Relaxed structures: Hf3S2Se2Te2

Sheets with different numbers of layers were taken from layered Hf3S2Se2Te2, stacked as in the bulk. Each sheet stands free in vacuum, and its atoms and in-plane lattice relaxed.

A sheet of Hf3S2Se2Te2 (C2/m), 1 layer, relaxed in rev-vdW-DF2 (Quantum ESPRESSO):
9
Lattice="9.9441 -0.0053 0 -0.715 3.7079 0 0 0 16.6707" pbc="T T F"
Te 1.78 2.266 6.431
Se 8.104 3.486 6.829
S 5.398 1.041 6.971
Hf 3.265 0.63 8.314
Hf -0.358 1.854 8.335
Hf 5.964 3.073 8.356
S 3.831 2.662 9.699
Se 1.125 0.217 9.842
Te 7.449 1.436 10.24

A sheet of Hf3S2Se2Te2 (C2/m), 2 layers, relaxed in rev-vdW-DF2 (Quantum ESPRESSO):
18
Lattice="9.9436 -0.0041 0 -0.7145 3.7054 0 0 0 23.1994" pbc="T T F"
Te 1.757 2.26 6.398
Se 8.082 3.48 6.763
S 5.337 1.029 6.895
Hf 3.232 0.623 8.294
Hf 9.556 1.843 8.281
Hf 5.927 3.064 8.264
S 3.817 2.658 9.67
Se 1.086 0.209 9.809
Te 7.395 1.426 10.143
Te 8.441 3.549 13.057
Se 5.521 1.065 13.39
S 2.075 2.322 13.53
Hf 3.375 0.651 14.905
Hf -0.034 1.915 14.935
Hf 6.28 3.133 14.918
S 1.27 0.245 16.304
Se 7.754 1.495 16.437
Te 4.136 2.719 16.802
